Relaxed structures: Cd3Zn3SeTe5

In Cd3Zn3SeTe5 at 1.5 GPa, every Cd atom was replaced by Hg or Pb. Each began in the structure of Cd3Zn3SeTe5, and the atoms and the lattice relaxed at 1.5 GPa within its symmetry.

Cd3Zn3SeTe5 (P3m1), at 1.5 GPa, relaxed in r2SCAN (our DFT code):
{"group": "P3m1", "cell": {"a": 4.36, "c": 21.79}, "sites": [["Cd", "1a", 0, 0, 0.8372], ["Cd", "1c", "2/3", "1/3", 0.0171], ["Cd", "1c", "2/3", "1/3", 0.6574], ["Se", "1a", 0, 0, 0.2965], ["Te", "1a", 0, 0, 0.6052], ["Te", "1a", 0, 0, 0.9647], ["Te", "1c", "2/3", "1/3", 0.1451], ["Te", "1c", "2/3", "1/3", 0.4466], ["Te", "1c", "2/3", "1/3", 0.785], ["Zn", "1a", 0, 0, 0.1842], ["Zn", "1a", 0, 0, 0.485], ["Zn", "1c", "2/3", "1/3", 0.326]]}

Cd3Zn3SeTe5 (P3m1), at 1.5 GPa, relaxed in LDA (GPAW):
{"group": "P3m1", "cell": {"a": 4.262, "c": 21.294}, "sites": [["Cd", "1a", 0, 0, 0.8372], ["Cd", "1c", "2/3", "1/3", 0.0168], ["Cd", "1c", "2/3", "1/3", 0.6579], ["Se", "1a", 0, 0, 0.2965], ["Te", "1a", 0, 0, 0.6058], ["Te", "1a", 0, 0, 0.9645], ["Te", "1c", "2/3", "1/3", 0.1445], ["Te", "1c", "2/3", "1/3", 0.447], ["Te", "1c", "2/3", "1/3", 0.7852], ["Zn", "1a", 0, 0, 0.1835], ["Zn", "1a", 0, 0, 0.4853], ["Zn", "1c", "2/3", "1/3", 0.3259]]}

Cd3Zn3SeTe5 (P3m1), at 1.5 GPa, relaxed in SOGGA (VASP):
{"group": "P3m1", "cell": {"a": 4.307, "c": 21.524}, "sites": [["Cd", "1a", 0, 0, 0.8373], ["Cd", "1c", "2/3", "1/3", 0.0174], ["Cd", "1c", "2/3", "1/3", 0.6575], ["Se", "1a", 0, 0, 0.297], ["Te", "1a", 0, 0, 0.605], ["Te", "1a", 0, 0, 0.9648], ["Te", "1c", "2/3", "1/3", 0.1453], ["Te", "1c", "2/3", "1/3", 0.4465], ["Te", "1c", "2/3", "1/3", 0.7849], ["Zn", "1a", 0, 0, 0.1843], ["Zn", "1a", 0, 0, 0.4846], ["Zn", "1c", "2/3", "1/3", 0.3253]]}

Cd3Zn3SeTe5 (P3m1), at 1.5 GPa, relaxed in B1WC (VASP):
{"group": "P3m1", "cell": {"a": 4.316, "c": 21.557}, "sites": [["Cd", "1a", 0, 0, 0.8371], ["Cd", "1c", "2/3", "1/3", 0.0169], ["Cd", "1c", "2/3", "1/3", 0.6577], ["Se", "1a", 0, 0, 0.2967], ["Te", "1a", 0, 0, 0.6056], ["Te", "1a", 0, 0, 0.9647], ["Te", "1c", "2/3", "1/3", 0.1448], ["Te", "1c", "2/3", "1/3", 0.4468], ["Te", "1c", "2/3", "1/3", 0.7852], ["Zn", "1a", 0, 0, 0.184], ["Zn", "1a", 0, 0, 0.485], ["Zn", "1c", "2/3", "1/3", 0.3257]]}

Hg3Zn3SeTe5 (P3m1), at 1.5 GPa, relaxed in r2SCAN (our DFT code) (doubtful: two programs disagree under PBEsol):
{"group": "P3m1", "cell": {"a": 4.366, "c": 21.827}, "sites": [["Hg", "1a", 0, 0, 0.838], ["Hg", "1c", "2/3", "1/3", 0.0185], ["Hg", "1c", "2/3", "1/3", 0.6577], ["Se", "1a", 0, 0, 0.2963], ["Te", "1a", 0, 0, 0.6044], ["Te", "1a", 0, 0, 0.9648], ["Te", "1c", "2/3", "1/3", 0.1457], ["Te", "1c", "2/3", "1/3", 0.4461], ["Te", "1c", "2/3", "1/3", 0.7846], ["Zn", "1a", 0, 0, 0.1844], ["Zn", "1a", 0, 0, 0.4842], ["Zn", "1c", "2/3", "1/3", 0.3255]]}

Hg3Zn3SeTe5 (P3m1), at 1.5 GPa, relaxed in PBEsol (our DFT code) (doubtful: two programs disagree under PBEsol):
{"group": "P3m1", "cell": {"a": 4.334, "c": 21.617}, "sites": [["Hg", "1a", 0, 0, 0.8378], ["Hg", "1c", "2/3", "1/3", 0.0183], ["Hg", "1c", "2/3", "1/3", 0.6577], ["Se", "1a", 0, 0, 0.2966], ["Te", "1a", 0, 0, 0.6046], ["Te", "1a", 0, 0, 0.9649], ["Te", "1c", "2/3", "1/3", 0.1457], ["Te", "1c", "2/3", "1/3", 0.4463], ["Te", "1c", "2/3", "1/3", 0.7848], ["Zn", "1a", 0, 0, 0.1842], ["Zn", "1a", 0, 0, 0.4841], ["Zn", "1c", "2/3", "1/3", 0.3251]]}

Hg3Zn3SeTe5 (P3m1), at 1.5 GPa, relaxed in HSE06 (VASP):
{"group": "P3m1", "cell": {"a": 4.387, "c": 21.736}, "sites": [["Hg", "1a", 0, 0, 0.8369], ["Hg", "1c", "2/3", "1/3", 0.0162], ["Hg", "1c", "2/3", "1/3", 0.6581], ["Se", "1a", 0, 0, 0.2962], ["Te", "1a", 0, 0, 0.6065], ["Te", "1a", 0, 0, 0.9647], ["Te", "1c", "2/3", "1/3", 0.1442], ["Te", "1c", "2/3", "1/3", 0.4472], ["Te", "1c", "2/3", "1/3", 0.7857], ["Zn", "1a", 0, 0, 0.1831], ["Zn", "1a", 0, 0, 0.4854], ["Zn", "1c", "2/3", "1/3", 0.3259]]}

Pb3Zn3SeTe5 (P3m1), at 1.5 GPa, relaxed in r2SCAN (our DFT code):
{"group": "P3m1", "cell": {"a": 4.263, "c": 25.589}, "sites": [["Pb", "1a", 0, 0, 0.8394], ["Pb", "1c", "2/3", "1/3", 0.0397], ["Pb", "1c", "2/3", "1/3", 0.6386], ["Se", "1a", 0, 0, 0.3067], ["Te", "1a", 0, 0, 0.5716], ["Te", "1a", 0, 0, 0.9719], ["Te", "1c", "2/3", "1/3", 0.1746], ["Te", "1c", "2/3", "1/3", 0.4347], ["Te", "1c", "2/3", "1/3", 0.7719], ["Zn", "1a", 0, 0, 0.2079], ["Zn", "1a", 0, 0, 0.4659], ["Zn", "1c", "2/3", "1/3", 0.327]]}

Pb3Zn3SeTe5 (P3m1), at 1.5 GPa, relaxed in PBEsol (our DFT code):
{"group": "P3m1", "cell": {"a": 4.223, "c": 25.213}, "sites": [["Pb", "1a", 0, 0, 0.8404], ["Pb", "1c", "2/3", "1/3", 0.0397], ["Pb", "1c", "2/3", "1/3", 0.6405], ["Se", "1a", 0, 0, 0.3059], ["Te", "1a", 0, 0, 0.5724], ["Te", "1a", 0, 0, 0.9707], ["Te", "1c", "2/3", "1/3", 0.1726], ["Te", "1c", "2/3", "1/3", 0.4347], ["Te", "1c", "2/3", "1/3", 0.7719], ["Zn", "1a", 0, 0, 0.2071], ["Zn", "1a", 0, 0, 0.467], ["Zn", "1c", "2/3", "1/3", 0.3272]]}

Pb3Zn3SeTe5 (P3m1), at 1.5 GPa, relaxed in LDA (GPAW):
{"group": "P3m1", "cell": {"a": 4.154, "c": 25.003}, "sites": [["Pb", "1a", 0, 0, 0.8408], ["Pb", "1c", "2/3", "1/3", 0.0404], ["Pb", "1c", "2/3", "1/3", 0.6404], ["Se", "1a", 0, 0, 0.3053], ["Te", "1a", 0, 0, 0.5715], ["Te", "1a", 0, 0, 0.9709], ["Te", "1c", "2/3", "1/3", 0.1723], ["Te", "1c", "2/3", "1/3", 0.4342], ["Te", "1c", "2/3", "1/3", 0.7719], ["Zn", "1a", 0, 0, 0.2072], ["Zn", "1a", 0, 0, 0.4672], ["Zn", "1c", "2/3", "1/3", 0.328]]}

Pb3Zn3SeTe5 (P3m1), at 1.5 GPa, relaxed in SOGGA (VASP):
{"group": "P3m1", "cell": {"a": 4.199, "c": 25.168}, "sites": [["Pb", "1a", 0, 0, 0.8406], ["Pb", "1c", "2/3", "1/3", 0.04], ["Pb", "1c", "2/3", "1/3", 0.6407], ["Se", "1a", 0, 0, 0.3059], ["Te", "1a", 0, 0, 0.5721], ["Te", "1a", 0, 0, 0.9705], ["Te", "1c", "2/3", "1/3", 0.1724], ["Te", "1c", "2/3", "1/3", 0.4343], ["Te", "1c", "2/3", "1/3", 0.7716], ["Zn", "1a", 0, 0, 0.2074], ["Zn", "1a", 0, 0, 0.4671], ["Zn", "1c", "2/3", "1/3", 0.3272]]}

Pb3Zn3SeTe5 (P3m1), at 1.5 GPa, relaxed in B1WC (VASP):
{"group": "P3m1", "cell": {"a": 4.216, "c": 25.258}, "sites": [["Pb", "1a", 0, 0, 0.84], ["Pb", "1c", "2/3", "1/3", 0.0395], ["Pb", "1c", "2/3", "1/3", 0.6398], ["Se", "1a", 0, 0, 0.3064], ["Te", "1a", 0, 0, 0.5724], ["Te", "1a", 0, 0, 0.971], ["Te", "1c", "2/3", "1/3", 0.1732], ["Te", "1c", "2/3", "1/3", 0.4347], ["Te", "1c", "2/3", "1/3", 0.772], ["Zn", "1a", 0, 0, 0.2074], ["Zn", "1a", 0, 0, 0.4666], ["Zn", "1c", "2/3", "1/3", 0.3271]]}

Pb3Zn3SeTe5 (P3m1), at 1.5 GPa, relaxed in HSE06 (VASP):
{"group": "P3m1", "cell": {"a": 4.283, "c": 25.551}, "sites": [["Pb", "1a", 0, 0, 0.8392], ["Pb", "1c", "2/3", "1/3", 0.0388], ["Pb", "1c", "2/3", "1/3", 0.639], ["Se", "1a", 0, 0, 0.3067], ["Te", "1a", 0, 0, 0.5729], ["Te", "1a", 0, 0, 0.9718], ["Te", "1c", "2/3", "1/3", 0.1738], ["Te", "1c", "2/3", "1/3", 0.4352], ["Te", "1c", "2/3", "1/3", 0.7726], ["Zn", "1a", 0, 0, 0.2073], ["Zn", "1a", 0, 0, 0.4661], ["Zn", "1c", "2/3", "1/3", 0.3267]]}
